Relaxed structures: WTi2C2Si

In WTi2C2Si, one Si atom in 8 was replaced by Ga, As or Bi. All runs used one cell of 48 atoms, in which the atoms and the lattice relaxed.

WTi2C2Si (P63/mmc), relaxed in r2SCAN:
{"group": "P6_3/mmc", "cell": {"a": 3.079, "c": 17.506}, "sites": [["C", "4f", "1/3", "2/3", 0.0727], ["Si", "2b", 0, 0, 0.25], ["Ti", "4f", "1/3", "2/3", 0.6364], ["W", "2a", 0, 0, 0]]}

WTi2C2Si (P63/mmc), relaxed in HSE06:
{"group": "P6_3/mmc", "cell": {"a": 3.064, "c": 17.414}, "sites": [["C", "4f", "1/3", "2/3", 0.5731], ["Si", "2b", 0, 0, 0.25], ["Ti", "4f", "1/3", "2/3", 0.1362], ["W", "2a", 0, 0, 0]]}

Ga substituting for Si in WTi2C2Si (P63/mmc), 1 in 8, relaxed in r2SCAN:
{"group": "P-6m2", "cell": {"a": 6.156, "c": 17.592}, "sites": [["C", "2h", "1/3", "2/3", 0.3197], ["C", "2i", "2/3", "1/3", 0.1755], ["C", "6n", 0.1666, 0.3331, 0.1768], ["C", "6n", 0.3354, 0.1677, 0.322], ["Ga", "1b", 0, 0, 0.5], ["Si", "1a", 0, 0, 0], ["Si", "3j", 0.0007, 0.5004, 0], ["Si", "3k", 0.0176, 0.5088, 0.5], ["Ti", "2h", "1/3", "2/3", 0.1134], ["Ti", "2i", "2/3", "1/3", 0.3879], ["Ti", "6n", 0.168, 0.3359, 0.3829], ["Ti", "6n", 0.3329, 0.1664, 0.1126], ["W", "2g", 0, 0, 0.2489], ["W", "6n", 0.5024, 0.0049, 0.2489]]}

Ga substituting for Si in WTi2C2Si (P63/mmc), 1 in 8, relaxed in PBEsol:
{"group": "P-6m2", "cell": {"a": 6.109, "c": 17.541}, "sites": [["C", "2h", "1/3", "2/3", 0.3203], ["C", "2i", "2/3", "1/3", 0.1762], ["C", "6n", 0.1667, 0.3334, 0.1767], ["C", "6n", 0.3349, 0.1674, 0.3218], ["Ga", "1b", 0, 0, 0.5], ["Si", "1a", 0, 0, 0], ["Si", "3j", 0.5008, 0.0016, 0], ["Si", "3k", 0.0134, 0.5067, 0.5], ["Ti", "2h", "1/3", "2/3", 0.113], ["Ti", "2i", "2/3", "1/3", 0.3871], ["Ti", "6n", 0.1679, 0.3359, 0.3833], ["Ti", "6n", 0.3331, 0.1665, 0.113], ["W", "2g", 0, 0, 0.2491], ["W", "6n", 0.501, 0.0021, 0.249]]}

Ga substituting for Si in WTi2C2Si (P63/mmc), 1 in 8, relaxed in HSE06:
{"group": "P-6m2", "cell": {"a": 6.127, "c": 17.506}, "sites": [["C", "2h", "1/3", "2/3", 0.3197], ["C", "2i", "2/3", "1/3", 0.1746], ["C", "6n", 0.1665, 0.333, 0.1763], ["C", "6n", 0.3354, 0.1677, 0.3223], ["Ga", "1b", 0, 0, 0.5], ["Si", "1a", 0, 0, 0], ["Si", "3j", 0.0022, 0.5011, 0], ["Si", "3k", 0.0159, 0.5079, 0.5], ["Ti", "2h", "1/3", "2/3", 0.1138], ["Ti", "2i", "2/3", "1/3", 0.3873], ["Ti", "6n", 0.168, 0.336, 0.3825], ["Ti", "6n", 0.3329, 0.1664, 0.1126], ["W", "2g", 0, 0, 0.249], ["W", "6n", 0.5032, 0.0063, 0.2487]]}

As substituting for Si in WTi2C2Si (P63/mmc), 1 in 8, relaxed in r2SCAN:
{"group": "P-6m2", "cell": {"a": 6.183, "c": 17.405}, "sites": [["As", "1b", 0, 0, 0.5], ["C", "2h", "1/3", "2/3", 0.3214], ["C", "2i", "2/3", "1/3", 0.1748], ["C", "6n", 0.1659, 0.3318, 0.1782], ["C", "6n", 0.3345, 0.1672, 0.3242], ["Si", "1a", 0, 0, 0], ["Si", "3j", 0.0112, 0.5056, 0], ["Si", "3k", 0.0111, 0.5056, 0.5], ["Ti", "2h", "1/3", "2/3", 0.1162], ["Ti", "2i", "2/3", "1/3", 0.3892], ["Ti", "6n", 0.1669, 0.3338, 0.3861], ["Ti", "6n", 0.3329, 0.1664, 0.1128], ["W", "2g", 0, 0, 0.2504], ["W", "6n", 0.5051, 0.0102, 0.2505]]}

As substituting for Si in WTi2C2Si (P63/mmc), 1 in 8, relaxed in PBEsol:
{"group": "P-6m2", "cell": {"a": 6.131, "c": 17.378}, "sites": [["As", "1b", 0, 0, 0.5], ["C", "2h", "1/3", "2/3", 0.3227], ["C", "2i", "2/3", "1/3", 0.1767], ["C", "6n", 0.1665, 0.3329, 0.1777], ["C", "6n", 0.3336, 0.1668, 0.3234], ["Si", "1a", 0, 0, 0], ["Si", "3j", 0.0025, 0.5013, 0], ["Si", "3k", 0.0022, 0.5011, 0.5], ["Ti", "2h", "1/3", "2/3", 0.1144], ["Ti", "2i", "2/3", "1/3", 0.3872], ["Ti", "6n", 0.1667, 0.3334, 0.3864], ["Ti", "6n", 0.3332, 0.1666, 0.1136], ["W", "2g", 0, 0, 0.2504], ["W", "6n", 0.5014, 0.0027, 0.2503]]}

As substituting for Si in WTi2C2Si (P63/mmc), 1 in 8, relaxed in HSE06:
{"group": "P-6m2", "cell": {"a": 6.155, "c": 17.311}, "sites": [["As", "1b", 0, 0, 0.5], ["C", "2h", "1/3", "2/3", 0.3209], ["C", "2i", "2/3", "1/3", 0.1726], ["C", "6n", 0.1656, 0.3311, 0.1783], ["C", "6n", 0.335, 0.1675, 0.3251], ["Si", "1a", 0, 0, 0], ["Si", "3j", 0.0154, 0.5077, 0], ["Si", "3k", 0.0145, 0.5072, 0.5], ["Ti", "2h", "1/3", "2/3", 0.1176], ["Ti", "2i", "2/3", "1/3", 0.3899], ["Ti", "6n", 0.1668, 0.3337, 0.3858], ["Ti", "6n", 0.3326, 0.1663, 0.1124], ["W", "2g", 0, 0, 0.2508], ["W", "6n", 0.5083, 0.0166, 0.2504]]}

Bi substituting for Si in WTi2C2Si (P63/mmc), 1 in 8, relaxed in r2SCAN:
{"group": "P-6m2", "cell": {"a": 6.194, "c": 17.62}, "sites": [["Bi", "1b", 0, 0, 0.5], ["C", "2h", "1/3", "2/3", 0.3151], ["C", "2i", "2/3", "1/3", 0.1709], ["C", "6n", 0.1654, 0.3309, 0.1763], ["C", "6n", 0.3366, 0.1683, 0.321], ["Si", "1a", 0, 0, 0], ["Si", "3j", 0.018, 0.509, 0], ["Si", "3k", 0.0287, 0.5144, 0.5], ["Ti", "2h", "1/3", "2/3", 0.1164], ["Ti", "2i", "2/3", "1/3", 0.3889], ["Ti", "6n", 0.1704, 0.3408, 0.3789], ["Ti", "6n", 0.3322, 0.1661, 0.1104], ["W", "2g", 0, 0, 0.2467], ["W", "6n", 0.5083, 0.0167, 0.2473]]}

Bi substituting for Si in WTi2C2Si (P63/mmc), 1 in 8, relaxed in PBEsol:
{"group": "P-6m2", "cell": {"a": 6.142, "c": 17.586}, "sites": [["Bi", "1b", 0, 0, 0.5], ["C", "2h", "1/3", "2/3", 0.3161], ["C", "2i", "2/3", "1/3", 0.1734], ["C", "6n", 0.1662, 0.3324, 0.1758], ["C", "6n", 0.3359, 0.1679, 0.3202], ["Si", "1a", 0, 0, 0], ["Si", "3j", 0.0058, 0.5029, 0], ["Si", "3k", 0.0204, 0.5102, 0.5], ["Ti", "2h", "1/3", "2/3", 0.1139], ["Ti", "2i", "2/3", "1/3", 0.387], ["Ti", "6n", 0.1703, 0.3406, 0.3794], ["Ti", "6n", 0.3327, 0.1663, 0.1116], ["W", "2g", 0, 0, 0.2471], ["W", "6n", 0.5039, 0.0079, 0.2471]]}

Bi substituting for Si in WTi2C2Si (P63/mmc), 1 in 8, relaxed in HSE06:
{"group": "P-6m2", "cell": {"a": 6.166, "c": 17.519}, "sites": [["Bi", "1b", 0, 0, 0.5], ["C", "2h", "1/3", "2/3", 0.3153], ["C", "2i", "2/3", "1/3", 0.1697], ["C", "6n", 0.1655, 0.331, 0.1761], ["C", "6n", 0.3366, 0.1683, 0.3217], ["Si", "1a", 0, 0, 0], ["Si", "3j", 0.0164, 0.5082, 0], ["Si", "3k", 0.0254, 0.5127, 0.5], ["Ti", "2h", "1/3", "2/3", 0.1167], ["Ti", "2i", "2/3", "1/3", 0.3885], ["Ti", "6n", 0.1702, 0.3404, 0.3788], ["Ti", "6n", 0.332, 0.166, 0.1105], ["W", "2g", 0, 0, 0.2472], ["W", "6n", 0.5097, 0.0194, 0.2472]]}
